Relaxed structures: VNi2

Superlattices of VNi2 and MoNi2 were built with (100) interfaces. Each has n planes of V and then n of Mo, and n was varied. Each stands free: its atoms and lattice relaxed, so the two kinds of layer share one in-plane lattice. The two pure crystals are given unstrained, in the same structure.

VNi2 (Immm), relaxed in r2SCAN (our DFT code):
{"group": "Immm", "cell": {"a": 2.5, "b": 3.536, "c": 7.535}, "sites": [["Ni", "4i", 0, 0, 0.3319], ["V", "2a", 0, 0, 0]]}

VNi2 (Immm), relaxed in optB86b-vdW (VASP):
{"group": "Immm", "cell": {"a": 2.511, "b": 3.547, "c": 7.549}, "sites": [["Ni", "4i", 0, 0, 0.3321], ["V", "2a", 0, 0, 0]]}

VNi2 (Immm), relaxed in r2SCAN+rVV10 (our DFT code):
{"group": "Immm", "cell": {"a": 2.492, "b": 3.527, "c": 7.511}, "sites": [["Ni", "4i", 0, 0, 0.3318], ["V", "2a", 0, 0, 0]]}

VNi2 (Immm), relaxed in mBEEF (VASP):
{"group": "Immm", "cell": {"a": 2.499, "b": 3.523, "c": 7.52}, "sites": [["Ni", "4i", 0, 0, 0.3318], ["V", "2a", 0, 0, 0]]}

VNi2 (Immm), relaxed in HSE12s (our DFT code):
{"group": "Immm", "cell": {"a": 2.466, "b": 3.542, "c": 7.479}, "sites": [["Ni", "4i", 0, 0, 0.3316], ["V", "2a", 0, 0, 0]]}

VNi2 (Immm), relaxed in HSE06 (our DFT code):
{"group": "Immm", "cell": {"a": 2.486, "b": 3.532, "c": 7.521}, "sites": [["Ni", "4i", 0, 0, 0.3322], ["V", "2a", 0, 0, 0]]}

VMoNi4 (Pmmm), 1 + 1 superlattice, relaxed in PBEsol (our DFT code):
{"group": "Pmmm", "cell": {"a": 2.547, "b": 3.566, "c": 7.567}, "sites": [["Mo", "1a", 0, 0, 0], ["Ni", "2q", 0, 0, 0.3357], ["Ni", "2t", 0.5, 0.5, 0.1739], ["V", "1h", 0.5, 0.5, 0.5]]}

VMoNi4 (Pmmm), 1 + 1 superlattice, relaxed in optB86b-vdW (VASP):
{"group": "Pmmm", "cell": {"a": 2.566, "b": 3.586, "c": 7.612}, "sites": [["Mo", "1a", 0, 0, 0], ["Ni", "2q", 0, 0, 0.3356], ["Ni", "2t", 0.5, 0.5, 0.1739], ["V", "1h", 0.5, 0.5, 0.5]]}

VMoNi4 (Pmmm), 1 + 1 superlattice, relaxed in r2SCAN+rVV10 (our DFT code):
{"group": "Pmmm", "cell": {"a": 2.547, "b": 3.571, "c": 7.571}, "sites": [["Mo", "1a", 0, 0, 0], ["Ni", "2q", 0, 0, 0.3354], ["Ni", "2t", 0.5, 0.5, 0.1744], ["V", "1h", 0.5, 0.5, 0.5]]}

VMoNi4 (Pmmm), 1 + 1 superlattice, relaxed in mBEEF (VASP):
{"group": "Pmmm", "cell": {"a": 2.555, "b": 3.549, "c": 7.588}, "sites": [["Mo", "1a", 0, 0, 0], ["Ni", "2q", 0, 0, 0.3351], ["Ni", "2t", 0.5, 0.5, 0.1743], ["V", "1h", 0.5, 0.5, 0.5]]}

VMoNi4 (Pmmm), 1 + 1 superlattice, relaxed in HSE12s (our DFT code):
{"group": "Pmmm", "cell": {"a": 2.539, "b": 3.566, "c": 7.514}, "sites": [["Mo", "1a", 0, 0, 0], ["Ni", "2q", 0, 0, 0.3346], ["Ni", "2t", 0.5, 0.5, 0.1742], ["V", "1h", 0.5, 0.5, 0.5]]}

VMoNi4 (Pmmm), 1 + 1 superlattice, relaxed in HSE06 (our DFT code):
{"group": "Pmmm", "cell": {"a": 2.552, "b": 3.568, "c": 7.552}, "sites": [["Mo", "1a", 0, 0, 0], ["Ni", "2q", 0, 0, 0.335], ["Ni", "2t", 0.5, 0.5, 0.1734], ["V", "1h", 0.5, 0.5, 0.5]]}

VMoNi4 (Pmmn), 2 + 2 superlattice, relaxed in PBEsol (our DFT code):
{"group": "Pmmn", "origin": 2, "cell": {"a": 3.588, "b": 7.554, "c": 5.062}, "sites": [["Mo", "2a", 0.25, 0.25, 0.3738], ["Ni", "4e", 0.25, 0.5807, 0.8779], ["Ni", "4e", 0.25, 0.582, 0.3722], ["V", "2a", 0.25, 0.25, 0.8758]]}

VMoNi4 (Pmmn), 2 + 2 superlattice, relaxed in r2SCAN+rVV10 (our DFT code):
{"group": "Pmmn", "origin": 2, "cell": {"a": 3.594, "b": 7.556, "c": 5.062}, "sites": [["Mo", "2a", 0.25, 0.25, 0.3738], ["Ni", "4e", 0.25, 0.5802, 0.8779], ["Ni", "4e", 0.25, 0.5817, 0.3721], ["V", "2a", 0.25, 0.25, 0.8759]]}

VMoNi4 (Pmmn), 2 + 2 superlattice, relaxed in mBEEF (VASP):
{"group": "Pmmn", "origin": 2, "cell": {"a": 3.577, "b": 7.556, "c": 5.079}, "sites": [["Mo", "2a", 0.25, 0.25, 0.3741], ["Ni", "4e", 0.25, 0.5809, 0.8787], ["Ni", "4e", 0.25, 0.5819, 0.3711], ["V", "2a", 0.25, 0.25, 0.8762]]}

VMoNi4 (Pmmn), 2 + 2 superlattice, relaxed in HSE12s (our DFT code):
{"group": "Pmmn", "origin": 2, "cell": {"a": 3.577, "b": 7.516, "c": 5.052}, "sites": [["Mo", "2a", 0.25, 0.25, 0.3732], ["Ni", "4e", 0.25, 0.5806, 0.878], ["Ni", "4e", 0.25, 0.5817, 0.3722], ["V", "2a", 0.25, 0.25, 0.8773]]}

MoNi2 (Immm), relaxed in r2SCAN (our DFT code):
{"group": "Immm", "cell": {"a": 2.592, "b": 3.641, "c": 7.637}, "sites": [["Mo", "2a", 0, 0, 0], ["Ni", "4i", 0, 0, 0.3305]]}

MoNi2 (Immm), relaxed in optB86b-vdW (VASP):
{"group": "Immm", "cell": {"a": 2.6, "b": 3.644, "c": 7.657}, "sites": [["Mo", "2a", 0, 0, 0], ["Ni", "4i", 0, 0, 0.3308]]}

MoNi2 (Immm), relaxed in r2SCAN+rVV10 (our DFT code):
{"group": "Immm", "cell": {"a": 2.585, "b": 3.631, "c": 7.616}, "sites": [["Mo", "2a", 0, 0, 0], ["Ni", "4i", 0, 0, 0.3304]]}

MoNi2 (Immm), relaxed in mBEEF (VASP):
{"group": "Immm", "cell": {"a": 2.582, "b": 3.626, "c": 7.6}, "sites": [["Mo", "2a", 0, 0, 0], ["Ni", "4i", 0, 0, 0.3307]]}

MoNi2 (Immm), relaxed in HSE12s (our DFT code):
{"group": "Immm", "cell": {"a": 2.577, "b": 3.611, "c": 7.576}, "sites": [["Mo", "2a", 0, 0, 0], ["Ni", "4i", 0, 0, 0.3299]]}

MoNi2 (Immm), relaxed in HSE06 (our DFT code):
{"group": "Immm", "cell": {"a": 2.591, "b": 3.619, "c": 7.603}, "sites": [["Mo", "2a", 0, 0, 0], ["Ni", "4i", 0, 0, 0.3304]]}
